Relaxed structures: LiAl

In strained LiAl, one Al atom in 16 was replaced by Sn or Hg. All runs used one cell of 32 atoms, in which the atoms and the lattice normal to the strained plane relaxed.

Sn substituting for Al in LiAl (R-3m), under +2% of biaxial strain in the (111) plane, 1 in 16, relaxed in PBEsol (GPAW):
{"group": "R3m", "cell": {"a": 9.117, "c": 22.026}, "sites": [["Al", "3a", 0, 0, 0.0041], ["Al", "3a", 0, 0, 0.3749], ["Al", "3a", 0, 0, 0.5], ["Al", "9b", 0.0002, 0.5001, 0.875], ["Al", "9b", 0.1668, 0.3337, 0.3334], ["Al", "9b", 0.167, 0.334, 0.7084], ["Al", "9b", 0.173, 0.3459, 0.832], ["Li", "3a", 0, 0, 0.125], ["Li", "3a", 0, 0, 0.2498], ["Li", "3a", 0, 0, 0.625], ["Li", "3a", 0, 0, 0.7465], ["Li", "9b", 0.0004, 0.5002, 0.1251], ["Li", "9b", 0.0086, 0.5043, 0.2509], ["Li", "9b", 0.1669, 0.3337, 0.0833], ["Li", "9b", 0.1672, 0.3344, 0.9586], ["Sn", "3a", 0, 0, 0.8746]]}

Hg substituting for Al in LiAl (R-3m), under +2% of biaxial strain in the (111) plane, 1 in 16, relaxed in PBEsol (GPAW):
{"group": "R3m", "cell": {"a": 9.117, "c": 21.931}, "sites": [["Al", "3a", 0, 0, 0], ["Al", "3a", 0, 0, 0.3751], ["Al", "3a", 0, 0, 0.4998], ["Al", "9b", 0.0013, 0.5007, 0.8748], ["Al", "9b", 0.1667, 0.3334, 0.3333], ["Al", "9b", 0.167, 0.3339, 0.8332], ["Al", "9b", 0.1675, 0.335, 0.7088], ["Hg", "3a", 0, 0, 0.8747], ["Li", "3a", 0, 0, 0.1252], ["Li", "3a", 0, 0, 0.2495], ["Li", "3a", 0, 0, 0.6249], ["Li", "3a", 0, 0, 0.7512], ["Li", "9b", 0.001, 0.5005, 0.7501], ["Li", "9b", 0.0016, 0.5008, 0.6248], ["Li", "9b", 0.1678, 0.3355, 0.4589], ["Li", "9b", 0.1694, 0.3387, 0.5827]]}
